Relaxed structures: Ag5Pb2O6

The amount of As in Ag5Pb2O6 was varied, by putting it in place of one Pb atom in cells of 39 and 26 atoms. In each cell the atoms and the lattice relaxed.

As substituting for Pb in Ag5Pb2O6 (P-31m), 16.7% As, relaxed in r2SCAN (VASP):
{"group": "R32", "cell": {"a": 10.213, "c": 19.293}, "sites": [["Ag", "9d", 0, 0.8316, 0], ["Ag", "18f", 0.0033, 0.3282, 0.9247], ["Ag", "18f", 0.0035, 0.8377, 0.3397], ["As", "3b", 0, 0, 0.5], ["O", "18f", 0.0736, 0.8675, 0.8969], ["O", "18f", 0.0805, 0.9052, 0.5553], ["O", "18f", 0.0835, 0.8672, 0.2355], ["Pb", "6c", 0, 0, 0.1717], ["Pb", "9e", 0, 0.6767, 0.5]]}

As substituting for Pb in Ag5Pb2O6 (P-31m), 16.7% As, relaxed in PBEsol (VASP):
{"group": "R32", "cell": {"a": 10.136, "c": 19.197}, "sites": [["Ag", "9d", 0, 0.8321, 0], ["Ag", "18f", 0.0018, 0.8368, 0.3393], ["Ag", "18f", 0.0019, 0.3296, 0.9267], ["As", "3b", 0, 0, 0.5], ["O", "18f", 0.0778, 0.8706, 0.8978], ["O", "18f", 0.0813, 0.9031, 0.5561], ["O", "18f", 0.0835, 0.869, 0.2359], ["Pb", "6c", 0, 0, 0.1709], ["Pb", "9e", 0, 0.6747, 0.5]]}

As substituting for Pb in Ag5Pb2O6 (P-31m), 25% As, relaxed in r2SCAN (VASP):
{"group": "P312", "cell": {"a": 5.975, "c": 12.427}, "sites": [["Ag", "2h", "1/3", "2/3", 0.1195], ["Ag", "2h", "1/3", "2/3", 0.3577], ["Ag", "6l", 0.3265, 0.1563, 0.2404], ["As", "1a", 0, 0, 0], ["O", "6l", 0.2579, 0.0013, 0.9146], ["O", "6l", 0.3378, 0.0445, 0.4009], ["Pb", "1b", 0, 0, 0.5], ["Pb", "1e", "2/3", "1/3", 0], ["Pb", "1f", "2/3", "1/3", 0.5]]}

As substituting for Pb in Ag5Pb2O6 (P-31m), 25% As, relaxed in PBEsol (VASP):
{"group": "P312", "cell": {"a": 5.93, "c": 12.366}, "sites": [["Ag", "2h", "1/3", "2/3", 0.1198], ["Ag", "2h", "1/3", "2/3", 0.3515], ["Ag", "6l", 0.3266, 0.1587, 0.2412], ["As", "1a", 0, 0, 0], ["O", "6l", 0.2624, 0.0019, 0.9136], ["O", "6l", 0.3377, 0.0411, 0.3997], ["Pb", "1b", 0, 0, 0.5], ["Pb", "1e", "2/3", "1/3", 0], ["Pb", "1f", "2/3", "1/3", 0.5]]}
